Computed properties of W3Nb4 (R-3m)

W3Nb4 was built from W3Mo4 (R-3m; itself made from Mo by substitution) by replacing Mo by Nb.

Structure relaxed by PBEsol in a DFT program. Relaxed separately: the machine-learned potential PET-OMat-S and r2SCAN.

Computing times, on virtual CPUs of a shared Intel Xeon (Granite Rapids) server
Method | k-points | One run
PBEsol | 15×15×15 | 4 min on 2 CPUs
r2SCAN | 15×15×15 | 1.9 min on 2 CPUs
PET-OMat-S | n/a | under 1 s on 1 CPU
One run is the wall time to compute the 7-atom cell from scratch, at fixed geometry with those k-points, plus any analysis of its bands, orbitals and charges, which differs between methods.

A machine-learned potential finds that this structure, once disturbed, distorts and gains at least 352 meV per atom. The density of states is a broadened average over interpolated bands, and can be 20% or more from the value at the Fermi level itself.

The crystal is trigonal (R-3m). Its primitive cell in extended XYZ format, in Å:
7
Lattice="3.0383 0 0 -1.5191 -2.6312 0 0 1.7541 -15.0248" pbc="T T T"
Nb 0 0 -12.941
Nb 1.519 -0.877 -2.084
Nb 0 -1.754 -4.346
Nb 1.519 0.877 -10.679
W 0 0 0
W 0 0 -6.505
W 1.519 -0.877 -8.52

Property | PBEsol | PET-OMat-S | r2SCAN
Formation energy (eV/atom) | 0.356 | 0.333 | 0.368
Volume per atom (Å³) | 17.16 | 17.85 | 17.57
Density of states at E_F (states/eV per atom) | 0.97 | n/a | 0.89

It has no band gap in PBEsol, and the states at the Fermi level are mainly Nb d and W d.

At 0 K, PET-OMat-S finds it unstable against strain. In PBEsol it is unstable against its elements.